Relaxed structures: BeS

Hydrostatic pressure was applied to BeS. The atoms and the lattice relaxed at each pressure.

BeS (F-43m), relaxed in PBE+D4 (VASP):
{"group": "F-43m", "cell": {"a": 4.828}, "sites": [["Be", "4a", 0, 0, 0], ["S", "4d", 0.25, 0.25, 0.75]]}

BeS (F-43m), at 3 GPa, relaxed in PBEsol (Quantum ESPRESSO):
{"group": "F-43m", "cell": {"a": 4.79}, "sites": [["Be", "4a", 0, 0, 0], ["S", "4d", 0.25, 0.25, 0.75]]}

BeS (F-43m), at 3 GPa, relaxed in PBE+D4 (VASP):
{"group": "F-43m", "cell": {"a": 4.782}, "sites": [["Be", "4a", 0, 0, 0], ["S", "4d", 0.25, 0.25, 0.75]]}

BeS (F-43m), at 3 GPa, relaxed in r2SCAN+D3(BJ) (GPAW):
{"group": "F-43m", "cell": {"a": 4.809}, "sites": [["Be", "4a", 0, 0, 0], ["S", "4d", 0.25, 0.25, 0.75]]}

BeS (F-43m), at 6 GPa, relaxed in PBEsol (Quantum ESPRESSO):
{"group": "F-43m", "cell": {"a": 4.748}, "sites": [["Be", "4a", 0, 0, 0], ["S", "4d", 0.25, 0.25, 0.75]]}

BeS (F-43m), at 6 GPa, relaxed in PBE+D4 (VASP):
{"group": "F-43m", "cell": {"a": 4.741}, "sites": [["Be", "4a", 0, 0, 0], ["S", "4d", 0.25, 0.25, 0.75]]}

BeS (F-43m), at 6 GPa, relaxed in r2SCAN+D3(BJ) (GPAW):
{"group": "F-43m", "cell": {"a": 4.768}, "sites": [["Be", "4a", 0, 0, 0], ["S", "4d", 0.25, 0.25, 0.75]]}

BeS (F-43m), at 9 GPa, relaxed in PBEsol (Quantum ESPRESSO):
{"group": "F-43m", "cell": {"a": 4.711}, "sites": [["Be", "4a", 0, 0, 0], ["S", "4d", 0.25, 0.25, 0.75]]}

BeS (F-43m), at 9 GPa, relaxed in PBE+D4 (VASP):
{"group": "F-43m", "cell": {"a": 4.703}, "sites": [["Be", "4a", 0, 0, 0], ["S", "4d", 0.25, 0.25, 0.75]]}

BeS (F-43m), at 9 GPa, relaxed in r2SCAN+D3(BJ) (GPAW):
{"group": "F-43m", "cell": {"a": 4.731}, "sites": [["Be", "4a", 0, 0, 0], ["S", "4d", 0.25, 0.25, 0.75]]}
